Relaxed structures: TaPt2Si3

The outermost plane of Ta on both faces of a (010) film of TaPt2Si3 was replaced by Ti, V or Hf. The film has 12 atoms in its cell. They relaxed, at the in-plane lattice that an earlier step gave it.

A (010) film of TaPt2Si3, about 9 Å thick (on the ordered crystal's own axes), relaxed in PBEsol (our DFT code):
12
Lattice="5.4764 0 0 0 3.5603 0 0 0 20.9818" pbc="T T F"
Si 3.689 1.78 6.611
Ta 5.463 0 6.982
Pt 2.694 0 7.795
Si 1.026 1.78 8.47
Si 4.608 0 9.386
Pt 2.79 1.78 10.164
Pt 0.052 1.78 10.818
Si 1.87 0 11.596
Si 3.764 1.78 12.512
Pt 5.432 0 13.187
Ta 2.724 0 14
Si 0.951 1.78 14.371

A (010) film of TaPt2Si3, about 9 Å thick (on the ordered crystal's own axes), relaxed in r2SCAN (VASP):
12
Lattice="5.4764 0 0 0 3.5603 0 0 0 20.9818" pbc="T T F"
Si 3.685 1.78 6.531
Ta 5.46 0 6.958
Pt 2.706 0 7.757
Si 1.039 1.78 8.451
Si 4.605 0 9.363
Pt 2.774 1.78 10.186
Pt 0.036 1.78 10.795
Si 1.867 0 11.619
Si 3.778 1.78 12.531
Pt 5.444 0 13.224
Ta 2.722 0 14.024
Si 0.947 1.78 14.45

A (010) film of TaPt2Si3, about 9 Å thick (on the ordered crystal's own axes), with Ti for the outermost Ta, relaxed in PBEsol (our DFT code):
12
Lattice="5.4764 0 0 0 3.5603 0 0 0 20.7593" pbc="T T F"
Si 3.724 1.78 6.562
Ti 0.034 0 6.873
Pt 2.688 0 7.665
Si 0.968 1.78 8.398
Si 4.603 0 9.267
Pt 2.776 1.78 10.023
Pt 0.038 1.78 10.737
Si 1.865 0 11.493
Si 3.706 1.78 12.361
Pt 5.427 0 13.094
Ti 2.773 0 13.886
Si 0.986 1.78 14.198

A (010) film of TaPt2Si3, about 9 Å thick (on the ordered crystal's own axes), with Ti for the outermost Ta, relaxed in r2SCAN (VASP):
12
Lattice="5.4764 0 0 0 3.5603 0 0 0 20.7593" pbc="T T F"
Si 3.694 1.78 6.459
Ti 0.031 0 6.856
Pt 2.712 0 7.627
Si 0.987 1.78 8.382
Si 4.606 0 9.249
Pt 2.763 1.78 10.038
Pt 0.025 1.78 10.721
Si 1.868 0 11.51
Si 3.725 1.78 12.377
Pt 5.451 0 13.132
Ti 2.769 0 13.903
Si 0.956 1.78 14.301

A (010) film of TaPt2Si3, about 9 Å thick (on the ordered crystal's own axes), with V for the outermost Ta, relaxed in PBEsol (our DFT code):
12
Lattice="5.4764 0 0 0 3.5603 0 0 0 20.7593" pbc="T T F"
Si 3.856 1.78 6.751
V 5.439 0 6.992
Pt 2.67 0 7.728
Si 0.956 1.78 8.335
Si 4.607 0 9.272
Pt 2.742 1.78 10.051
Pt 0.004 1.78 10.708
Si 1.869 0 11.487
Si 3.694 1.78 12.425
Pt 5.408 0 13.031
V 2.701 0 13.767
Si 1.118 1.78 14.008

A (010) film of TaPt2Si3, about 9 Å thick (on the ordered crystal's own axes), with V for the outermost Ta, relaxed in r2SCAN (VASP):
12
Lattice="5.4764 0 0 0 3.5603 0 0 0 20.7593" pbc="T T F"
Si 3.849 1.78 6.685
V 5.438 0 6.955
Pt 2.684 0 7.71
Si 0.967 1.78 8.317
Si 4.609 0 9.246
Pt 2.723 1.78 10.078
Pt 5.461 1.78 10.681
Si 1.871 0 11.513
Si 3.705 1.78 12.443
Pt 5.422 0 13.05
V 2.7 0 13.804
Si 1.111 1.78 14.074

A (010) film of TaPt2Si3, about 9 Å thick (on the ordered crystal's own axes), with Hf for the outermost Ta, relaxed in PBEsol (our DFT code):
12
Lattice="5.4764 0 0 0 3.5603 0 0 0 20.7593" pbc="T T F"
Si 3.585 1.78 6.396
Hf 0.059 0 6.744
Pt 2.71 0 7.647
Si 1.004 1.78 8.426
Si 4.617 0 9.261
Pt 2.817 1.78 10.013
Pt 0.079 1.78 10.746
Si 1.879 0 11.498
Si 3.743 1.78 12.333
Pt 5.448 0 13.113
Hf 2.797 0 14.015
Si 0.847 1.78 14.363

A (010) film of TaPt2Si3, about 9 Å thick (on the ordered crystal's own axes), with Hf for the outermost Ta, relaxed in r2SCAN (VASP):
12
Lattice="5.4764 0 0 0 3.5603 0 0 0 20.7593" pbc="T T F"
Si 3.56 1.78 6.297
Hf 0.055 0 6.729
Pt 2.732 0 7.6
Si 1.019 1.78 8.41
Si 4.621 0 9.242
Pt 2.807 1.78 10.026
Pt 0.068 1.78 10.734
Si 1.882 0 11.517
Si 3.757 1.78 12.349
Pt 5.47 0 13.159
Hf 2.794 0 14.03
Si 0.822 1.78 14.463
